Relaxed structures: TiSnS3Se

In TiSnS3Se, every Ti atom was replaced by V, Ge or Hf. Each began in the structure of TiSnS3Se, and the atoms and the lattice relaxed within its symmetry.

TiSnS3Se (Pm), relaxed in r2SCAN+D3(BJ) (our DFT code):
{"group": "Pm", "cell": {"a": 5.879, "b": 3.569, "c": 6.327, "beta": 91.17}, "sites": [["S", "1a", 0.2475, 0, 0.6779], ["S", "1b", 0.2372, 0.5, 0.1588], ["S", "1b", 0.7694, 0.5, 0.8485], ["Se", "1a", 0.7351, 0, 0.316], ["Sn", "1b", 0.998, 0.5, 0.5047], ["Ti", "1a", 0.0129, 0, 0.9941]]}

TiSnS3Se (Pm), relaxed in LDA (SIESTA):
{"group": "Pm", "cell": {"a": 5.522, "b": 3.517, "c": 6.365, "beta": 90.92}, "sites": [["S", "1a", 0.2695, 0, 0.6904], ["S", "1b", 0.2493, 0.5, 0.1563], ["S", "1b", 0.7521, 0.5, 0.8499], ["Se", "1a", 0.7161, 0, 0.3071], ["Sn", "1b", 0.0026, 0.5, 0.5059], ["Ti", "1a", 0.0104, 0, 0.9903]]}

VSnS3Se (Pm), spin-polarized, relaxed in r2SCAN+D3(BJ) (our DFT code):
{"group": "Pm", "cell": {"a": 5.79, "b": 3.497, "c": 6.336, "beta": 90.2}, "sites": [["S", "1a", 0.2466, 0, 0.3192], ["S", "1b", 0.2364, 0.5, 0.8425], ["S", "1b", 0.7707, 0.5, 0.1461], ["Se", "1a", 0.7317, 0, 0.6937], ["Sn", "1b", 0.9918, 0.5, 0.4923], ["V", "1a", 0.0229, 0, 0.0063]]}

VSnS3Se (Pm), spin-polarized, relaxed in HSE06+D3(BJ) (our DFT code):
{"group": "Pm", "cell": {"a": 5.655, "b": 3.441, "c": 6.235, "beta": 90.18}, "sites": [["S", "1a", 0.2573, 0, 0.6842], ["S", "1b", 0.243, 0.5, 0.1546], ["S", "1b", 0.7605, 0.5, 0.8477], ["Se", "1a", 0.726, 0, 0.3123], ["Sn", "1b", 0.007, 0.5, 0.5052], ["V", "1a", 0.0063, 0, 0.9961]]}

VSnS3Se (Pm), spin-polarized, relaxed in LDA (SIESTA) (doubtful):
{"group": "Pm", "cell": {"a": 5.438, "b": 3.368, "c": 6.459, "beta": 92.9}, "sites": [["S", "1a", 0.2745, 0, 0.2996], ["S", "1b", 0.2452, 0.5, 0.8558], ["S", "1b", 0.753, 0.5, 0.1387], ["Se", "1a", 0.7099, 0, 0.705], ["Sn", "1b", 0.9996, 0.5, 0.4902], ["V", "1a", 0.0178, 0, 0.0106]]}

GeSnS3Se (Pm), relaxed in r2SCAN+D3(BJ) (our DFT code):
{"group": "Pm", "cell": {"a": 5.973, "b": 3.578, "c": 6.211, "beta": 90.67}, "sites": [["Ge", "1a", 0.0012, 0, 0.0027], ["S", "1a", 0.246, 0, 0.318], ["S", "1b", 0.2353, 0.5, 0.8496], ["S", "1b", 0.7714, 0.5, 0.1543], ["Se", "1a", 0.7392, 0, 0.6771], ["Sn", "1b", 0.0069, 0.5, 0.4982]]}

GeSnS3Se (Pm), relaxed in rVV10 (our DFT code):
{"group": "Pm", "cell": {"a": 5.86, "b": 3.67, "c": 6.358, "beta": 90.77}, "sites": [["Ge", "1a", 0.0008, 0, 0.003], ["S", "1a", 0.2565, 0, 0.3188], ["S", "1b", 0.2454, 0.5, 0.8493], ["S", "1b", 0.7623, 0.5, 0.1554], ["Se", "1a", 0.7272, 0, 0.6756], ["Sn", "1b", 0.0078, 0.5, 0.498]]}

GeSnS3Se (Pm), relaxed in HSE06+D3(BJ) (our DFT code):
{"group": "Pm", "cell": {"a": 5.763, "b": 3.539, "c": 6.149, "beta": 90.69}, "sites": [["Ge", "1a", 0.0006, 0, 0.0026], ["S", "1a", 0.2537, 0, 0.317], ["S", "1b", 0.241, 0.5, 0.8505], ["S", "1b", 0.7651, 0.5, 0.1543], ["Se", "1a", 0.7316, 0, 0.6774], ["Sn", "1b", 0.008, 0.5, 0.4982]]}

GeSnS3Se (Pm), relaxed in LDA (SIESTA):
{"group": "Pm", "cell": {"a": 5.621, "b": 3.589, "c": 6.225, "beta": 90.61}, "sites": [["Ge", "1a", 0.999, 0, 0.0032], ["S", "1a", 0.267, 0, 0.317], ["S", "1b", 0.2524, 0.5, 0.8506], ["S", "1b", 0.7529, 0.5, 0.1565], ["Se", "1a", 0.7185, 0, 0.6751], ["Sn", "1b", 0.0101, 0.5, 0.4976]]}

HfSnS3Se (Pm), relaxed in r2SCAN+D3(BJ) (our DFT code):
{"group": "Pm", "cell": {"a": 6.027, "b": 3.671, "c": 6.46, "beta": 91.59}, "sites": [["Hf", "1a", 0.0136, 0, 0.9951], ["S", "1a", 0.2421, 0, 0.6668], ["S", "1b", 0.2423, 0.5, 0.1688], ["S", "1b", 0.7673, 0.5, 0.8396], ["Se", "1a", 0.7384, 0, 0.3266], ["Sn", "1b", 0.9963, 0.5, 0.5031]]}

HfSnS3Se (Pm), relaxed in rVV10 (our DFT code):
{"group": "Pm", "cell": {"a": 5.922, "b": 3.729, "c": 6.612, "beta": 91.93}, "sites": [["Hf", "1a", 0.0183, 0, 0.9937], ["S", "1a", 0.2505, 0, 0.6706], ["S", "1b", 0.2494, 0.5, 0.1666], ["S", "1b", 0.7609, 0.5, 0.8429], ["Se", "1a", 0.7289, 0, 0.3205], ["Sn", "1b", 0.992, 0.5, 0.5058]]}

HfSnS3Se (Pm), relaxed in HSE06+D3(BJ) (our DFT code):
{"group": "Pm", "cell": {"a": 5.813, "b": 3.637, "c": 6.388, "beta": 91.65}, "sites": [["Hf", "1a", 0.0116, 0, 0.9952], ["S", "1a", 0.2512, 0, 0.6665], ["S", "1b", 0.252, 0.5, 0.1688], ["S", "1b", 0.7566, 0.5, 0.8384], ["Se", "1a", 0.7303, 0, 0.3284], ["Sn", "1b", 0.9983, 0.5, 0.5027]]}

HfSnS3Se (Pm), relaxed in LDA (SIESTA):
{"group": "Pm", "cell": {"a": 5.687, "b": 3.632, "c": 6.445, "beta": 91.99}, "sites": [["Hf", "1a", 0.0123, 0, 0.9929], ["S", "1a", 0.2614, 0, 0.6761], ["S", "1b", 0.2554, 0.5, 0.165], ["S", "1b", 0.7507, 0.5, 0.8422], ["Se", "1a", 0.7219, 0, 0.3195], ["Sn", "1b", 0.9984, 0.5, 0.5042]]}

HfSnS3Se (Pm), held on the lattice of TiSnS3Se, relaxed in r2SCAN+D3(BJ) (our DFT code):
{"group": "Pm", "cell": {"a": 5.881, "b": 3.569, "c": 6.326, "beta": 91.18}, "sites": [["Hf", "1a", 0.0093, 0, 0.9955], ["S", "1a", 0.2537, 0, 0.6676], ["S", "1b", 0.2533, 0.5, 0.1663], ["S", "1b", 0.7543, 0.5, 0.8393], ["Se", "1a", 0.7289, 0, 0.3291], ["Sn", "1b", 0.0004, 0.5, 0.5021]]}

HfSnS3Se (Pm), held on the lattice of TiSnS3Se, relaxed in rVV10 (our DFT code):
{"group": "Pm", "cell": {"a": 5.772, "b": 3.617, "c": 6.511, "beta": 91.0}, "sites": [["Hf", "1a", 0.0121, 0, 0.9937], ["S", "1a", 0.262, 0, 0.6706], ["S", "1b", 0.259, 0.5, 0.1635], ["S", "1b", 0.7478, 0.5, 0.843], ["Se", "1a", 0.7205, 0, 0.3253], ["Sn", "1b", 0.9985, 0.5, 0.504]]}

HfSnS3Se (Pm), held on the lattice of TiSnS3Se, relaxed in HSE06+D3(BJ) (our DFT code):
{"group": "Pm", "cell": {"a": 5.691, "b": 3.528, "c": 6.228, "beta": 91.13}, "sites": [["Hf", "1a", 0.0066, 0, 0.9958], ["S", "1a", 0.2628, 0, 0.6676], ["S", "1b", 0.2632, 0.5, 0.1651], ["S", "1b", 0.7432, 0.5, 0.8383], ["Se", "1a", 0.7211, 0, 0.3316], ["Sn", "1b", 0.0032, 0.5, 0.5015]]}

HfSnS3Se (Pm), held on the lattice of TiSnS3Se, relaxed in LDA (SIESTA):
{"group": "Pm", "cell": {"a": 5.521, "b": 3.517, "c": 6.365, "beta": 90.93}, "sites": [["Hf", "1a", 0.0064, 0, 0.9925], ["S", "1a", 0.2747, 0, 0.6776], ["S", "1b", 0.2656, 0.5, 0.1611], ["S", "1b", 0.7357, 0.5, 0.8416], ["Se", "1a", 0.7124, 0, 0.3237], ["Sn", "1b", 0.0053, 0.5, 0.5034]]}
